Relaxed structures: NaCuO2

In NaCuO2, one Na atom in 12 was replaced by Li or Mg. All runs used one cell of 48 atoms, in which the atoms and the lattice relaxed.

Li substituting for Na in NaCuO2 (C2/m), 1 in 12, relaxed in PBE:
{"group": "C2/m", "cell": {"a": 16.533, "b": 8.305, "c": 10.519, "beta": 127.04}, "sites": [["Cu", "4i", 0.1221, 0.5, 0.8738], ["Cu", "4i", 0.1262, 0, 0.3756], ["Cu", "8j", 0.1214, 0.3335, 0.3682], ["Cu", "8j", 0.1238, 0.1672, 0.876], ["Li", "2b", 0, 0.5, 0], ["Na", "2c", 0, 0, 0.5], ["Na", "4g", 0, 0.1685, 0], ["Na", "4h", 0, 0.3328, 0.5], ["Na", "4i", 0.2475, 0.5, 0.7466], ["Na", "8j", 0.2477, 0.3338, 0.2462], ["O", "4i", 0.1035, 0.5, 0.4654], ["O", "4i", 0.1066, 0, 0.9735], ["O", "4i", 0.1309, 0.5, 0.2592], ["O", "4i", 0.1438, 0, 0.7811], ["O", "8j", 0.1023, 0.3352, 0.9699], ["O", "8j", 0.109, 0.1673, 0.4735], ["O", "8j", 0.1427, 0.3332, 0.7794], ["O", "8j", 0.1433, 0.1659, 0.277]]}

Mg substituting for Na in NaCuO2 (C2/m), 1 in 12, relaxed in PBE:
{"group": "C2/m", "cell": {"a": 16.392, "b": 8.343, "c": 10.466, "beta": 126.76}, "sites": [["Cu", "4i", 0.1197, 0, 0.3732], ["Cu", "4i", 0.1269, 0.5, 0.8762], ["Cu", "8j", 0.12, 0.1671, 0.8656], ["Cu", "8j", 0.1218, 0.3318, 0.3776], ["Mg", "2c", 0, 0, 0.5], ["Na", "2b", 0, 0.5, 0], ["Na", "4g", 0, 0.167, 0], ["Na", "4h", 0, 0.3428, 0.5], ["Na", "4i", 0.2452, 0, 0.2435], ["Na", "8j", 0.248, 0.1675, 0.7451], ["O", "4i", 0.103, 0, 0.9642], ["O", "4i", 0.1073, 0.5, 0.4776], ["O", "4i", 0.1249, 0, 0.7482], ["O", "4i", 0.1444, 0.5, 0.2851], ["O", "8j", 0.0951, 0.1607, 0.4691], ["O", "8j", 0.1109, 0.3324, 0.9762], ["O", "8j", 0.1422, 0.3349, 0.7744], ["O", "8j", 0.1423, 0.1664, 0.281]]}
